Relaxed structures: KBaTi2O6

In KBaTi2O6, every Ti atom was replaced by Sc or Ru. Each began in the structure of KBaTi2O6, and the atoms and the lattice relaxed within its symmetry.

KBaTi2O6 (Pmm2), relaxed in OFR2 (VASP):
{"group": "Pmm2", "cell": {"a": 3.94, "b": 7.919, "c": 3.97}, "sites": [["Ba", "1c", 0.5, 0, 0.0758], ["K", "1d", 0.5, 0.5, 0.0746], ["O", "1a", 0, 0, 0.5844], ["O", "1b", 0, 0.5, 0.5841], ["O", "2g", 0, 0.2482, 0.0897], ["O", "2h", 0.5, 0.2479, 0.5844], ["Ti", "2g", 0, 0.2586, 0.5638]]}

KBaTi2O6 (Pmm2), relaxed in r2SCAN (our DFT code):
{"group": "Pmm2", "cell": {"a": 3.941, "b": 7.925, "c": 4.047}, "sites": [["Ba", "1c", 0.5, 0, 0.0727], ["K", "1d", 0.5, 0.5, 0.0701], ["O", "1a", 0, 0, 0.5867], ["O", "1b", 0, 0.5, 0.5864], ["O", "2g", 0, 0.249, 0.1001], ["O", "2h", 0.5, 0.248, 0.5871], ["Ti", "2g", 0, 0.259, 0.5522]]}

KBaSc2O6 (P4/mmm), relaxed in LDA (VASP):
{"group": "P4/mmm", "cell": {"a": 4.09, "c": 8.23}, "sites": [["Ba", "1c", 0.5, 0.5, 0], ["K", "1d", 0.5, 0.5, 0.5], ["O", "1a", 0, 0, 0], ["O", "1b", 0, 0, 0.5], ["O", "4i", 0, 0.5, 0.2337], ["Sc", "2g", 0, 0, 0.2565]]}

KBaSc2O6 (P4/mmm), relaxed in OFR2 (VASP):
{"group": "P4/mmm", "cell": {"a": 4.143, "c": 8.322}, "sites": [["Ba", "1c", 0.5, 0.5, 0], ["K", "1d", 0.5, 0.5, 0.5], ["O", "1a", 0, 0, 0], ["O", "1b", 0, 0, 0.5], ["O", "4i", 0, 0.5, 0.2355], ["Sc", "2g", 0, 0, 0.2558]]}

KBaSc2O6 (started in P4/mmm), relaxed in r2SCAN (our DFT code):
{"group": "Pmmm", "cell": {"a": 4.162, "b": 4.163, "c": 8.359}, "sites": [["Ba", "1f", 0.5, 0.5, 0], ["K", "1h", 0.5, 0.5, 0.5], ["O", "1a", 0, 0, 0], ["O", "1c", 0, 0, 0.5], ["O", "2r", 0, 0.5, 0.2378], ["O", "2s", 0.5, 0, 0.2376], ["Sc", "2q", 0, 0, 0.2564]]}

KBaRu2O6 (Pmmm), spin-polarized, relaxed in r2SCAN (our DFT code) (doubtful):
{"group": "Pmmm", "cell": {"a": 3.953, "b": 3.96, "c": 7.961}, "sites": [["Ba", "1e", 0, 0.5, 0], ["K", "1g", 0, 0.5, 0.5], ["O", "1b", 0.5, 0, 0], ["O", "1d", 0.5, 0, 0.5], ["O", "2q", 0, 0, 0.2479], ["O", "2t", 0.5, 0.5, 0.2471], ["Ru", "2s", 0.5, 0, 0.2577]]}

KBaRu2O6 (Pmmm), held on the lattice of KBaTi2O6, spin-polarized, relaxed in PBEsol (our DFT code) (doubtful):
{"group": "Pmmm", "cell": {"a": 3.933, "b": 3.973, "c": 7.903}, "sites": [["Ba", "1f", 0.5, 0.5, 0], ["K", "1h", 0.5, 0.5, 0.5], ["O", "1a", 0, 0, 0], ["O", "1c", 0, 0, 0.5], ["O", "2r", 0, 0.5, 0.2452], ["O", "2s", 0.5, 0, 0.2449], ["Ru", "2q", 0, 0, 0.2578]]}

KBaRu2O6 (Pmmm), held on the lattice of KBaTi2O6, spin-polarized, relaxed in r2SCAN (our DFT code) (doubtful):
{"group": "Pmmm", "cell": {"a": 3.941, "b": 4.049, "c": 7.925}, "sites": [["Ba", "1f", 0.5, 0.5, 0], ["K", "1h", 0.5, 0.5, 0.5], ["O", "1a", 0, 0, 0], ["O", "1c", 0, 0, 0.5], ["O", "2r", 0, 0.5, 0.2472], ["O", "2s", 0.5, 0, 0.2467], ["Ru", "2q", 0, 0, 0.257]]}
